Relaxed structures: Ni

Films of Ni with (0001) faces were cut to different thicknesses. Each has the bulk's composition, and bare surfaces. The in-plane lattice was held at the bulk's, and all atoms relaxed.

The (0001) surface of Ni (P63/mmc), 6.0 Å film, spin-polarized, relaxed in PBEsol (VASP):
3
Lattice="2.4439 0 0 -1.222 2.1165 0 0 0 17.0196" pbc="T T F"
Ni 1.222 0.706 6.529
Ni 0 1.411 8.51
Ni 1.222 0.706 10.49

The (0001) surface of Ni (P63/mmc), 14.1 Å film, spin-polarized, relaxed in PBEsol (VASP):
7
Lattice="2.4439 0 0 -1.222 2.1165 0 0 0 25.0588" pbc="T T F"
Ni 1.222 0.706 6.529
Ni 0 1.411 8.509
Ni 1.222 0.706 10.518
Ni 0 1.411 12.529
Ni 1.222 0.706 14.541
Ni 0 1.411 16.55
Ni 1.222 0.706 18.529

The (0001) surface of Ni (P63/mmc), 18.1 Å film, spin-polarized, relaxed in PBEsol (VASP):
9
Lattice="2.4439 0 0 -1.222 2.1165 0 0 0 29.0784" pbc="T T F"
Ni 1.222 0.706 6.527
Ni 0 1.411 8.506
Ni 1.222 0.706 10.516
Ni 0 1.411 12.529
Ni 1.222 0.706 14.539
Ni 0 1.411 16.549
Ni 1.222 0.706 18.563
Ni 0 1.411 20.572
Ni 1.222 0.706 22.551
